Relaxed structures: InGaSSe

In InGaSSe, every In atom was replaced by Li, Cu, Au or Tl. Each began in the structure of InGaSSe, and the atoms and the lattice relaxed within its symmetry.

LiGaSSe (P-3m1), held on the lattice of InGaSSe, relaxed in PBE+D3(BJ) (VASP):
{"group": "P-3m1", "cell": {"a": 3.801, "c": 16.173}, "sites": [["Ga", "2d", "1/3", "2/3", 0.7646], ["Li", "2d", "1/3", "2/3", 0.9501], ["S", "2d", "1/3", "2/3", 0.3083], ["Se", "2d", "1/3", "2/3", 0.1117]]}
